Relaxed structures: SnSSe

A uniaxial stress strained a sheet of SnSSe in its plane, at right angles to a shortest lattice vector. Positive strain is tensile. The atoms and the rest of the lattice relaxed, so that the only stress is the imposed one.

A sheet of SnSSe, relaxed in PBE (VASP):
12
Lattice="13.0876 0 0 0 3.7883 0 0 0 16.2411" pbc="T T F"
Se 1.068 1.894 6.487
Se 7.656 1.894 6.525
S 4.373 0 6.622
S 10.906 0 6.739
Sn 0.022 0 8.143
Sn 6.498 0 8.113
Sn 3.287 1.894 8.074
Sn 9.825 1.894 8.189
S 2.227 0 9.54
S 5.403 1.894 9.555
Se 8.663 0 9.784
Se 12.053 1.894 9.786

A sheet of SnSSe, relaxed in rev-vdW-DF2 (CP2K):
12
Lattice="13.1372 0 0 0 3.8036 0 0 0 16.2411" pbc="T T F"
Se 1.07 1.902 6.474
Se 7.686 1.902 6.507
S 4.391 0 6.601
S 10.947 0 6.72
Sn 0.022 0 8.147
Sn 6.528 0 8.111
Sn 3.297 1.902 8.07
Sn 9.86 1.902 8.191
S 2.239 0 9.56
S 5.422 1.902 9.57
Se 8.695 0 9.801
Se 12.099 1.902 9.804

A sheet of SnSSe, +0.75% uniaxial strain in its plane, at right angles to a shortest lattice vector, relaxed in PBE (VASP):
12
Lattice="13.1862 0 0 0 3.7816 0 0 0 16.2411" pbc="T T F"
Se 1.08 1.891 6.492
Se 7.711 1.891 6.528
S 4.406 0 6.629
S 10.99 0 6.738
Sn 0.023 0 8.143
Sn 6.546 0 8.114
Sn 3.313 1.891 8.078
Sn 9.899 1.891 8.184
S 2.242 0 9.539
S 5.445 1.891 9.555
Se 8.73 0 9.777
Se 12.142 1.891 9.78

A sheet of SnSSe, +0.75% uniaxial strain in its plane, at right angles to a shortest lattice vector, relaxed in rev-vdW-DF2 (CP2K):
12
Lattice="13.2357 0 0 0 3.797 0 0 0 16.2411" pbc="T T F"
Se 1.081 1.898 6.477
Se 7.741 1.898 6.511
S 4.424 0 6.607
S 11.031 0 6.72
Sn 0.022 0 8.146
Sn 6.575 0 8.113
Sn 3.322 1.898 8.073
Sn 9.934 1.898 8.186
S 2.254 0 9.558
S 5.463 1.898 9.57
Se 8.762 0 9.796
Se 12.187 1.898 9.799

A sheet of SnSSe, +1.5% uniaxial strain in its plane, at right angles to a shortest lattice vector, relaxed in PBE (VASP):
12
Lattice="13.2843 0 0 0 3.7753 0 0 0 16.2411" pbc="T T F"
Se 1.09 1.888 6.497
Se 7.766 1.888 6.531
S 4.438 0 6.635
S 11.072 0 6.739
Sn 0.023 0 8.142
Sn 6.593 0 8.116
Sn 3.338 1.888 8.082
Sn 9.972 1.888 8.179
S 2.258 0 9.537
S 5.486 1.888 9.554
Se 8.797 0 9.77
Se 12.231 1.888 9.775

A sheet of SnSSe, +1.5% uniaxial strain in its plane, at right angles to a shortest lattice vector, relaxed in rev-vdW-DF2 (CP2K):
12
Lattice="13.3342 0 0 0 3.7908 0 0 0 16.2411" pbc="T T F"
Se 1.092 1.895 6.481
Se 7.796 1.895 6.514
S 4.456 0 6.614
S 11.114 0 6.72
Sn 0.023 0 8.145
Sn 6.623 0 8.115
Sn 3.348 1.895 8.077
Sn 10.008 1.895 8.181
S 2.269 0 9.557
S 5.504 1.895 9.569
Se 8.829 0 9.789
Se 12.276 1.895 9.794

A sheet of SnSSe, +2.25% uniaxial strain in its plane, at right angles to a shortest lattice vector, relaxed in PBE (VASP):
12
Lattice="13.3825 0 0 0 3.7695 0 0 0 16.2411" pbc="T T F"
Se 1.1 1.885 6.501
Se 7.821 1.885 6.534
S 4.469 0 6.642
S 11.155 0 6.739
Sn 0.023 0 8.141
Sn 6.641 0 8.117
Sn 3.363 1.885 8.086
Sn 10.046 1.885 8.174
S 2.274 0 9.536
S 5.528 1.885 9.552
Se 8.864 0 9.763
Se 12.32 1.885 9.77

A sheet of SnSSe, +2.25% uniaxial strain in its plane, at right angles to a shortest lattice vector, relaxed in rev-vdW-DF2 (CP2K):
12
Lattice="13.4327 0 0 0 3.7851 0 0 0 16.2411" pbc="T T F"
Se 1.102 1.893 6.485
Se 7.851 1.893 6.517
S 4.488 0 6.62
S 11.197 0 6.72
Sn 0.023 0 8.144
Sn 6.671 0 8.116
Sn 3.373 1.893 8.081
Sn 10.082 1.893 8.177
S 2.285 0 9.555
S 5.546 1.893 9.568
Se 8.896 0 9.783
Se 12.366 1.893 9.789

A sheet of SnSSe, +2.25% uniaxial strain in its plane, at right angles to a shortest lattice vector, other dimensions held, relaxed in PBE (VASP):
12
Lattice="13.3825 0 0 0 3.7883 0 0 0 16.2411" pbc="T T F"
Se 1.1 1.894 6.505
Se 7.821 1.894 6.536
S 4.469 0 6.644
S 11.154 0 6.743
Sn 0.023 0 8.142
Sn 6.64 0 8.115
Sn 3.363 1.894 8.086
Sn 10.046 1.894 8.175
S 2.275 0 9.533
S 5.529 1.894 9.548
Se 8.863 0 9.761
Se 12.321 1.894 9.767

A sheet of SnSSe, +2.25% uniaxial strain in its plane, at right angles to a shortest lattice vector, other dimensions held, relaxed in rev-vdW-DF2 (CP2K):
12
Lattice="13.4327 0 0 0 3.8035 0 0 0 16.2411" pbc="T T F"
Se 1.101 1.902 6.489
Se 7.851 1.902 6.518
S 4.487 0 6.622
S 11.197 0 6.724
Sn 0.023 0 8.145
Sn 6.671 0 8.114
Sn 3.373 1.902 8.082
Sn 10.082 1.902 8.178
S 2.286 0 9.553
S 5.547 1.902 9.564
Se 8.896 0 9.78
Se 12.366 1.902 9.786
